Computed properties of Ni4In3Sn3Sb2 (R3m)

This crystal was built from Au4In3Sn3Sb2 (R3m; itself made from AuIn2 by substitution) by replacing Au by Ni.

How was it computed?
r2SCAN: meta-GGA DFT (our DFT code), gave the structure
HSE06: hybrid DFT (our DFT code), relaxed for itself
PBEsol: plane-wave DFT (VASP), relaxed for itself
MACE-MPA-0: machine-learned potential, relaxed for itself

Computing times, on virtual CPUs of a shared AMD EPYC server
Method | k-points | One run
r2SCAN (our DFT code) | 8×8×8 | 2.5 min on 2 CPUs
r2SCAN (VASP) | 8×8×8 | not given
PBEsol (VASP) | 8×8×8 | not given
r2SCAN (our DFT code, second run) | 8×8×8 | 2.5 min on 4 CPUs
HSE03 (our DFT code) | 8×8×8 | 1.9 min on 16 CPUs
HSE06 (our DFT code) | 8×8×8 | 1.9 min on 16 CPUs
MACE-MPA-0 | n/a | under 1 s on 1 CPU
One run is the wall time to compute the 12-atom cell from scratch, at fixed geometry with those k-points, plus any analysis of its bands, orbitals and charges, which differs between methods.

The properties listed below are for a state with no moment on Ni. HSE06 tends to make a metal's bands too wide and its moments too large, so a GGA is often nearer to measurement. The density of states is a broadened average over interpolated bands, and can be 20% or more from the value at the Fermi level itself.

Where are the atoms?
The crystal is trigonal (R3m). Its primitive cell in extended XYZ format, in Å:
12
Lattice="2.1912 -3.7952 0 2.1912 3.7952 0 -2.1912 1.2651 14.4033" pbc="T T T"
In 0 2.53 9.94
In 2.191 -1.265 4.557
In 2.191 1.265 6.219
Sn 2.191 1.265 11.647
Sn 0 0 13.436
Sn 0 0 2.822
Sb 0 0 8.105
Sb 2.191 1.265 0.913
Ni 0 0 0.003
Ni 0 0 10.798
Ni 0 2.53 7.271
Ni 2.191 1.265 3.509

What is known of its stability?
At 0 K, MACE-MPA-0 finds no imaginary vibration in a supercell of 48 atoms.

What does the calculation predict?
Method | Formation energy (eV/atom) | Volume per atom (Å³) | Bulk modulus (GPa) | Density of states within 0.4 eV of E_F (states/eV per atom)
r2SCAN | −0.161 | 19.96 | n/a | 0.36
HSE06 | −0.210 | 19.83 | n/a | 0.30
PBEsol | −0.204 | 19.68 | n/a | 0.40
MACE-MPA-0 | −0.161 | 20.69 | 73 | n/a

It has no band gap in r2SCAN. It has none in HSE03 or HSE06 either.